Relaxed structures: MnCr2Se4

In MnCr2Se4, every Se atom was replaced by S or Te. Each began in the structure of MnCr2Se4, and the atoms and the lattice relaxed within its symmetry.

MnCr2S4 (P-1), held on the lattice of MnCr2Se4, spin-polarized, relaxed in PBEsol:
{"group": "P-1", "cell": {"a": 3.57, "b": 6.235, "c": 6.779, "alpha": 116.13, "beta": 105.11, "gamma": 90.95}, "sites": [["Cr", "2i", 0.2645, 0.2734, 0.5152], ["Mn", "1a", 0, 0, 0], ["S", "2i", 0.1239, 0.457, 0.2698], ["S", "2i", 0.3588, 0.0145, 0.7167]]}
